Relaxed structures: CdHg3Te4

One point defect at a time was put into CdHg3Te4: Te vacancy (site 3 of 4); Hg vacancy (site 1 of 3); H interstitial. The perfect cell has 32 atoms. Its lattice was held, and the atoms relaxed.

A neutral Te vacancy (site 3 of 4) in CdHg3Te4 (R3m), 32-atom cell, relaxed in r2SCAN (VASP):
{"group": "R3", "cell": {"a": 9.303, "c": 45.483}, "sites": [["Cd", "3a", 0, 0, 0.2518], ["Cd", "9b", 0.1732, 0.3505, 0.5834], ["Hg", "3a", 0, 0, 0.0139], ["Hg", "3a", 0, 0, 0.5178], ["Hg", "3a", 0, 0, 0.7596], ["Hg", "9b", 0.1178, 0.7664, 0.829], ["Hg", "9b", 0.1472, 0.7975, 0.3311], ["Hg", "9b", 0.1755, 0.7064, 0.0805], ["Te", "3a", 0, 0, 0.1877], ["Te", "3a", 0, 0, 0.6902], ["Te", "3a", 0, 0, 0.9436], ["Te", "9b", 0.1307, 0.787, 0.7674], ["Te", "9b", 0.1419, 0.3445, 0.5206], ["Te", "9b", 0.1579, 0.3481, 0.0214], ["Te", "9b", 0.1656, 0.8277, 0.269]]}

A neutral Te vacancy (site 3 of 4) in CdHg3Te4 (R3m), 32-atom cell, relaxed in PBEsol (VASP):
{"group": "R3", "cell": {"a": 9.218, "c": 45.038}, "sites": [["Cd", "3a", 0, 0, 0.7495], ["Cd", "9b", 0.0124, 0.5021, 0.7494], ["Hg", "3a", 0, 0, 0.2444], ["Hg", "3a", 0, 0, 0.483], ["Hg", "3a", 0, 0, 0.9902], ["Hg", "9b", 0.0081, 0.5232, 0.0013], ["Hg", "9b", 0.0102, 0.5401, 0.5043], ["Hg", "9b", 0.0404, 0.8424, 0.585], ["Te", "3a", 0, 0, 0.0568], ["Te", "3a", 0, 0, 0.3108], ["Te", "3a", 0, 0, 0.8129], ["Te", "9b", 0.0023, 0.5056, 0.0638], ["Te", "9b", 0.0099, 0.5432, 0.5663], ["Te", "9b", 0.0126, 0.4923, 0.3109], ["Te", "9b", 0.0133, 0.484, 0.8125]]}

A neutral Hg vacancy (site 1 of 3) in CdHg3Te4 (R3m), 32-atom cell, relaxed in r2SCAN (VASP):
{"group": "R3m", "cell": {"a": 9.303, "c": 45.483}, "sites": [["Cd", "3a", 0, 0, 0.2515], ["Cd", "9b", 0.1731, 0.3462, 0.5852], ["Hg", "3a", 0, 0, 0.5004], ["Hg", "3a", 0, 0, 0.7475], ["Hg", "9b", 0, 0.5, 0.4993], ["Hg", "9b", 0.0217, 0.5109, 0.0026], ["Hg", "9b", 0.1686, 0.3372, 0.0797], ["Te", "3a", 0, 0, 0.188], ["Te", "3a", 0, 0, 0.4373], ["Te", "3a", 0, 0, 0.6857], ["Te", "3a", 0, 0, 0.9429], ["Te", "9b", 0.0255, 0.5128, 0.6853], ["Te", "9b", 0.167, 0.3341, 0.7702], ["Te", "9b", 0.1672, 0.3345, 0.5216], ["Te", "9b", 0.1675, 0.335, 0.2715]]}

A neutral Hg vacancy (site 1 of 3) in CdHg3Te4 (R3m), 32-atom cell, relaxed in PBEsol (VASP):
{"group": "R3m", "cell": {"a": 9.218, "c": 45.038}, "sites": [["Cd", "3a", 0, 0, 0.7486], ["Cd", "9b", 0.0146, 0.5073, 0.748], ["Hg", "3a", 0, 0, 0.2524], ["Hg", "3a", 0, 0, 0.4998], ["Hg", "9b", 0.0031, 0.5015, 0.2537], ["Hg", "9b", 0.1668, 0.3337, 0.8339], ["Hg", "9b", 0.1769, 0.3538, 0.3309], ["Te", "3a", 0, 0, 0.0556], ["Te", "3a", 0, 0, 0.3144], ["Te", "3a", 0, 0, 0.563], ["Te", "3a", 0, 0, 0.8121], ["Te", "9b", 0.0009, 0.5005, 0.5632], ["Te", "9b", 0.0012, 0.5006, 0.8115], ["Te", "9b", 0.002, 0.501, 0.0619], ["Te", "9b", 0.1806, 0.3613, 0.6484]]}

A neutral H interstitial in CdHg3Te4 (R3m), 32-atom cell, relaxed in r2SCAN (VASP):
33
Lattice="-4.6517 -8.0569 0 -4.6517 8.0569 0 0 -5.3713 -15.1609" pbc="T T T"
Hg -9.147 -5.273 -15.083
Hg -4.811 -5.285 -15.08
Hg -6.978 -1.528 -15.074
Hg -2.322 -1.341 -15.023
Te -4.656 -5.369 -12.227
Te -6.98 -1.346 -12.223
Te -2.327 -1.342 -12.21
Te -4.65 2.689 -12.23
Cd -4.654 -8.054 -11.302
Cd -6.979 -4.029 -11.305
Cd -2.327 -4.028 -11.304
Cd -4.653 0.002 -11.307
Te -4.673 -8.071 -8.469
Te -6.973 -4.031 -8.483
Te -2.325 -4.003 -8.471
Te -4.631 -0.011 -8.474
Hg -2.326 -6.714 -7.721
Hg -6.978 -6.693 -7.552
Hg -9.278 -2.701 -7.557
Hg -4.671 -2.694 -7.555
Te -6.976 1.341 -4.816
Te -4.72 -2.728 -4.69
Te -2.33 1.431 -4.688
Te -4.572 5.324 -4.69
Hg -2.317 -1.341 -4.545
Hg -4.564 -5.427 -3.763
Hg -6.972 -1.241 -3.755
Hg -4.749 2.635 -3.745
H -2.334 -1.348 -2.142
Te -4.686 -5.347 -0.917
Te -6.981 -1.383 -0.912
Te -4.616 2.705 -0.905
Te -2.326 -1.344 -0.465

A neutral H interstitial in CdHg3Te4 (R3m), 32-atom cell, relaxed in PBEsol (VASP):
33
Lattice="-4.609 -7.983 0 -4.609 7.983 0 0 -5.322 -15.0128" pbc="T T T"
Hg -9.077 -5.236 -14.935
Hg -4.753 -5.239 -14.929
Hg -6.915 -1.494 -14.926
Hg -2.303 -1.33 -14.882
Te -4.611 -5.321 -12.108
Te -6.914 -1.333 -12.106
Te -2.304 -1.33 -12.09
Te -4.608 2.663 -12.114
Cd -4.609 -7.982 -11.197
Cd -6.915 -3.993 -11.193
Cd -2.305 -3.991 -11.199
Cd -4.609 0.001 -11.2
Te -4.622 -7.992 -8.392
Te -6.911 -3.994 -8.398
Te -2.303 -3.975 -8.394
Te -4.596 -0.005 -8.395
Hg -2.305 -6.65 -7.597
Hg -6.913 -6.641 -7.489
Hg -9.203 -2.669 -7.491
Hg -4.62 -2.665 -7.492
Te -4.683 -2.705 -4.654
Te -6.913 1.329 -4.749
Te -2.308 1.419 -4.652
Te -4.529 5.275 -4.653
Hg -2.299 -1.331 -4.418
Hg -4.536 -5.37 -3.72
Hg -6.911 -1.243 -3.714
Hg -4.689 2.616 -3.708
H -2.31 -1.334 -2.183
Te -4.642 -5.299 -0.906
Te -6.913 -1.369 -0.902
Te -4.575 2.681 -0.898
Te -2.305 -1.33 -0.471
